Tetragonal Zr5VPd2 from first principles

Zr5VPd2 was derived from Ti5VPd2 (P-4m2) by replacing Ti by Zr.

We optimised the atoms and lattice with plane-wave PBEsol in VASP, keeping the symmetry. We then ran r2SCAN (VASP) and v2-sregTM (VASP) on the result. For comparison we relaxed it with the machine-learned potential MACE-MPA-0.

Computing times, on virtual CPUs of a shared Intel Xeon server
Method | k-points | One run
PBEsol (VASP) | 7×7×7 | 4.4 min on 2 CPUs
r2SCAN (VASP) | 7×7×7 | 9.4 min on 2 CPUs
v2-sregTM (VASP) | 7×7×7 | 6 min on 2 CPUs
MACE-MPA-0 | n/a | under 1 s on 1 CPU
One run is the wall time to compute the 8-atom cell from scratch, at fixed geometry with those k-points, plus any analysis of its bands, orbitals and charges, which differs between methods.

v2-sregTM is a simplified and regularised form of Tao and Mo's meta-GGA. The density of states is a broadened average over interpolated bands, and can be 20% or more from the value at the Fermi level itself. The spins were started parallel, and another order may lie lower.

The crystal is tetragonal (P-4m2). Its primitive cell in fractional coordinates:
a, b, c = 5.358, 5.358, 5.214 Å; α, β, γ = 90°, 90°, 90°
Zr 0 0 0
Zr 0.5 0.2455 0.258
Zr 0.2455 0.5 0.742
Zr 0.5 0.7545 0.258
Zr 0.7545 0.5 0.742
V 0 0 0.5
Pd 0.5 0 0.7544
Pd 0 0.5 0.2456

Property | Method and value
Formation energy (eV/atom) | PBEsol gives −0.248, MACE-MPA-0 gives −0.248
Spin moment per atom (μB) | PBEsol gives 0.07, r2SCAN gives 0.22, v2-sregTM gives 0.13
Volume per atom (Å³) | PBEsol gives 18.71, MACE-MPA-0 gives 19.70
Bulk modulus (GPa) | MACE-MPA-0 gives 116
Density of states within 0.4 eV of E_F (states/eV per atom) | PBEsol gives 1.13, r2SCAN gives 0.94, v2-sregTM gives 1.08

It has no band gap in PBEsol, and the states at the Fermi level are mainly Zr d and V d. With 9×9×9 k-points in place of 7×7×7, PBEsol gives a spin moment per atom of 0.10 μB.

At 0 K, MACE-MPA-0 finds it unstable, with imaginary vibration in a supercell of 64 atoms (down to 37i cm⁻¹).